Relaxed structures: InGa5P3As3

In InGa5P3As3 at 4.5 GPa, every In atom was replaced by Al or Sb. Each began in the structure of InGa5P3As3, and the atoms and the lattice relaxed at 4.5 GPa within its symmetry.

AlGa5P3As3 (P3m1), at 4.5 GPa, relaxed in PBE (Quantum ESPRESSO):
{"group": "P3m1", "cell": {"a": 3.903, "c": 19.133}, "sites": [["Al", "1b", "1/3", "2/3", 0.1622], ["As", "1b", "1/3", "2/3", 0.2894], ["As", "1c", "2/3", "1/3", 0.4613], ["As", "1c", "2/3", "1/3", 0.9564], ["Ga", "1a", 0, 0, 0.0012], ["Ga", "1a", 0, 0, 0.5059], ["Ga", "1b", "1/3", "2/3", 0.6674], ["Ga", "1c", "2/3", "1/3", 0.3343], ["Ga", "1c", "2/3", "1/3", 0.8291], ["P", "1a", 0, 0, 0.1241], ["P", "1a", 0, 0, 0.6284], ["P", "1b", "1/3", "2/3", 0.7903]]}

SbGa5P3As3 (P3m1), at 4.5 GPa, relaxed in PBE (Quantum ESPRESSO):
{"group": "P3m1", "cell": {"a": 3.886, "c": 20.598}, "sites": [["As", "1b", "1/3", "2/3", 0.3121], ["As", "1c", "2/3", "1/3", 0.4767], ["As", "1c", "2/3", "1/3", 0.9393], ["Ga", "1a", 0, 0, 0.519], ["Ga", "1a", 0, 0, 0.9806], ["Ga", "1b", "1/3", "2/3", 0.6695], ["Ga", "1c", "2/3", "1/3", 0.358], ["Ga", "1c", "2/3", "1/3", 0.8201], ["P", "1a", 0, 0, 0.0951], ["P", "1a", 0, 0, 0.6334], ["P", "1b", "1/3", "2/3", 0.7843], ["Sb", "1b", "1/3", "2/3", 0.1618]]}
